Relaxed structures: MgGeAs2

In MgGeAs2, one Ge atom in 10 was replaced by Co or Cu. All runs used one cell of 40 atoms, in which the atoms and the lattice relaxed.

Co substituting for Ge in MgGeAs2 (I-42d), 1 in 10, spin-polarized, relaxed in r2SCAN:
{"group": "I-4", "cell": {"a": 13.316, "c": 11.044}, "sites": [["As", "8g", 0.0387, 0.8527, 0.1224], ["As", "8g", 0.0448, 0.3407, 0.377], ["As", "8g", 0.0577, 0.3682, 0.8681], ["As", "8g", 0.06, 0.8458, 0.626], ["As", "8g", 0.2423, 0.255, 0.1278], ["Co", "2d", 0, 0.5, 0.75], ["Ge", "2a", 0, 0, 0], ["Ge", "8g", 0.1006, 0.2014, 0.2507], ["Ge", "8g", 0.1011, 0.7007, 0.5005], ["Mg", "2b", 0, 0, 0.5], ["Mg", "2c", 0, 0.5, 0.25], ["Mg", "8g", 0.0972, 0.6978, 0.9929], ["Mg", "8g", 0.098, 0.1994, 0.7552]]}

Co substituting for Ge in MgGeAs2 (I-42d), 1 in 10, spin-polarized, relaxed in PBEsol (doubtful):
{"group": "I-4", "cell": {"a": 13.339, "c": 10.915}, "sites": [["As", "8g", 0.0379, 0.8506, 0.1195], ["As", "8g", 0.0457, 0.3413, 0.3785], ["As", "8g", 0.0575, 0.3704, 0.86], ["As", "8g", 0.0596, 0.8461, 0.628], ["As", "8g", 0.2416, 0.2565, 0.1261], ["Co", "2d", 0, 0.5, 0.75], ["Ge", "2a", 0, 0, 0], ["Ge", "8g", 0.0996, 0.6999, 0.5034], ["Ge", "8g", 0.1006, 0.2025, 0.2503], ["Mg", "2b", 0, 0, 0.5], ["Mg", "2c", 0, 0.5, 0.25], ["Mg", "8g", 0.0964, 0.696, 0.9877], ["Mg", "8g", 0.0999, 0.1973, 0.7562]]}

Co substituting for Ge in MgGeAs2 (I-42d), 1 in 10, spin-polarized, relaxed in r2SCAN+rVV10:
{"group": "I-4", "cell": {"a": 13.295, "c": 10.965}, "sites": [["As", "8g", 0.0383, 0.8521, 0.1218], ["As", "8g", 0.0449, 0.3409, 0.3774], ["As", "8g", 0.0582, 0.3681, 0.867], ["As", "8g", 0.0599, 0.8461, 0.6264], ["As", "8g", 0.2426, 0.2553, 0.1278], ["Co", "2d", 0, 0.5, 0.75], ["Ge", "2a", 0, 0, 0], ["Ge", "8g", 0.1008, 0.2018, 0.2507], ["Ge", "8g", 0.101, 0.701, 0.5009], ["Mg", "2b", 0, 0, 0.5], ["Mg", "2c", 0, 0.5, 0.25], ["Mg", "8g", 0.097, 0.6975, 0.9918], ["Mg", "8g", 0.0981, 0.1986, 0.7559]]}

Cu substituting for Ge in MgGeAs2 (I-42d), 1 in 10, relaxed in r2SCAN:
{"group": "I-4", "cell": {"a": 13.283, "c": 11.13}, "sites": [["As", "8g", 0.0395, 0.8543, 0.1243], ["As", "8g", 0.0445, 0.3393, 0.3744], ["As", "8g", 0.0564, 0.368, 0.8747], ["As", "8g", 0.0588, 0.8445, 0.6251], ["As", "8g", 0.243, 0.2527, 0.1276], ["Cu", "2d", 0, 0.5, 0.75], ["Ge", "2a", 0, 0, 0], ["Ge", "8g", 0.1012, 0.1994, 0.2505], ["Ge", "8g", 0.1017, 0.7004, 0.4982], ["Mg", "2b", 0, 0, 0.5], ["Mg", "2c", 0, 0.5, 0.25], ["Mg", "8g", 0.0973, 0.6978, 0.9978], ["Mg", "8g", 0.0975, 0.2029, 0.756]]}

Cu substituting for Ge in MgGeAs2 (I-42d), 1 in 10, relaxed in PBEsol:
{"group": "I-4", "cell": {"a": 13.292, "c": 11.066}, "sites": [["As", "8g", 0.0395, 0.854, 0.1242], ["As", "8g", 0.0445, 0.3397, 0.3751], ["As", "8g", 0.0566, 0.3689, 0.8726], ["As", "8g", 0.0588, 0.8445, 0.6252], ["As", "8g", 0.2435, 0.2526, 0.1278], ["Cu", "2d", 0, 0.5, 0.75], ["Ge", "2a", 0, 0, 0], ["Ge", "8g", 0.1013, 0.1997, 0.2507], ["Ge", "8g", 0.102, 0.7003, 0.4984], ["Mg", "2b", 0, 0, 0.5], ["Mg", "2c", 0, 0.5, 0.25], ["Mg", "8g", 0.0964, 0.6978, 0.9967], ["Mg", "8g", 0.0973, 0.2025, 0.7568]]}

Cu substituting for Ge in MgGeAs2 (I-42d), 1 in 10, relaxed in r2SCAN+rVV10:
{"group": "I-4", "cell": {"a": 13.253, "c": 11.065}, "sites": [["As", "8g", 0.0396, 0.8542, 0.1242], ["As", "8g", 0.0445, 0.3394, 0.3745], ["As", "8g", 0.0566, 0.3679, 0.874], ["As", "8g", 0.0588, 0.8447, 0.6252], ["As", "8g", 0.2431, 0.2527, 0.1276], ["Cu", "2d", 0, 0.5, 0.75], ["Ge", "2a", 0, 0, 0], ["Ge", "8g", 0.1011, 0.1995, 0.2505], ["Ge", "8g", 0.1017, 0.7005, 0.4984], ["Mg", "2b", 0, 0, 0.5], ["Mg", "2c", 0, 0.5, 0.25], ["Mg", "8g", 0.0971, 0.6976, 0.9975], ["Mg", "8g", 0.0975, 0.2026, 0.756]]}
